Bi3AlO6 (Cm)

This crystal was built from Ga3AlO6 (Cm; itself made from Ga2O3 by substitution) by replacing Ga by Bi.

How was it computed?
The geometry is from PBE (VASP, 520 eV cutoff) under symmetry constraints. Single-point runs followed with the hybrid HSE06@PBE (GPAW).

Computing times, on virtual CPUs of a shared server
Method | k-points | One run
PBE (VASP) | 8×4×8 | not given
SCAN (VASP) | 8×4×8 | not given
HSE06@PBE (GPAW) | 4×2×4 | 7.4 min on 6 CPUs
One run is the wall time to compute the 10-atom cell from scratch, at fixed geometry with those k-points, plus any analysis of its bands, orbitals and charges, which differs between methods.

An atom moved by 1.0 Å as the cell relaxed, so its bonds may not be those that it was built with. The cell's proportions changed by 43% as it relaxed. A machine-learned potential finds that this structure, once disturbed, distorts and gains at least 52 meV per atom. The relaxed crystal lies within 0.1 Å of the higher symmetry Imm2. In a test of crystals so near a higher symmetry, about one in twenty had stopped over 1 meV per atom short of its minimum. The HSE06@PBE k-mesh misses a band edge, which was reached by a step of 0.20 eV along the PBE bands. Spin-orbit coupling is left out of the properties listed below, though the crystal holds Bi. In PBE, the conduction edge lies off the points of symmetry and was only roughly located, which at times puts the electron mass 10% or more off.

Where are the atoms?
data_Bi3AlO6
_symmetry_space_group_name_H-M 'Cm'
_symmetry_Int_Tables_number 8
_cell_length_a 14.08
_cell_length_b 3.378
_cell_length_c 7.452
_cell_angle_alpha 90
_cell_angle_beta 121.87
_cell_angle_gamma 90
loop_
_atom_site_label
_atom_site_fract_x
_atom_site_fract_y
_atom_site_fract_z
O1 0.4953 0 0.1604
O2 0.5088 0 0.6856
O3 0.1498 0 0.4675
O4 0.8051 0 0.4711
O5 0.7921 0 0.9648
O6 0.1506 0 0.1374
Al1 0.6503 0 0.2892
Bi1 0.3526 0 0.6935
Bi2 0.1493 0 0.8455
Bi3 0.9463 0 0.2849

What does the calculation predict?
Property | Method and value
Band gap (eV) | PBE gives 1.43, HSE06@PBE gives 2.37
Formation energy (eV/atom) | PBE gives −1.520
Volume per atom (Å³) | PBE gives 15.05
Harmonic-mean electron mass (m_e) | PBE gives 0.810

In PBE the gap is indirect; the valence edge is mainly O p; the conduction edge is mainly Bi p and O p.

What is known of its stability?
At 0 K, the machine-learned potential MACE-MPA-0 finds it unstable, with imaginary vibration at the zone centre (down to 130i cm⁻¹).